CaSrCrBiSe6 (F-43m)

CaSrCrBiSe6 was derived from BaSrCrBiO6 (F-43m) by replacing O by Se, then replacing Ba by Ca.

Method
PBE: plane-wave DFT (VASP), gave the structure
SevenNet-l3i5: machine-learned potential, relaxed for itself

Computing times, on virtual CPUs of a shared server
Method | k-points | One run
PBE (VASP) | 5×5×5 | 4.1 min on 2 CPUs
SevenNet-l3i5 | n/a | under 1 s on 1 CPU
One run is the wall time to compute the 10-atom cell from scratch, at fixed geometry with those k-points, plus any analysis of its bands, orbitals and charges, which differs between methods.

A machine-learned potential finds that this structure, once disturbed, distorts and gains at least 315 meV per atom. The density of states is a broadened average over interpolated bands, and can be 20% or more from the value at the Fermi level itself. The spins were started parallel, and another order may lie lower.

Structure
The crystal is cubic (F-43m). Its primitive cell in POSCAR format:
CaSrCrBiSe6
1.0
0 5.2221 5.2221
5.2221 0 5.2221
5.2221 5.2221 0
Se Cr Sr Ca Bi
6 1 1 1 1
Direct
0.7342 0.2658 0.2658
0.2658 0.7342 0.7342
0.2658 0.7342 0.2658
0.7342 0.2658 0.7342
0.2658 0.2658 0.7342
0.7342 0.7342 0.2658
0.5 0.5 0.5
0.25 0.25 0.25
0.75 0.75 0.75
0 0 0

Properties
Property | Method and value
Formation energy (eV/atom) | PBE gives −0.604, SevenNet-l3i5 gives −0.650
Spin moment per atom (μB) | PBE gives 0.25
Volume per atom (Å³) | PBE gives 28.48, SevenNet-l3i5 gives 28.47
Density of states at E_F (states/eV per atom) | PBE gives 0.82

It has no band gap in PBE, and the states at the Fermi level are mainly Se p and Cr d.

Stability
At 0 K, SevenNet-l3i5 finds it unstable, with imaginary vibration at the zone centre (down to 138i cm⁻¹).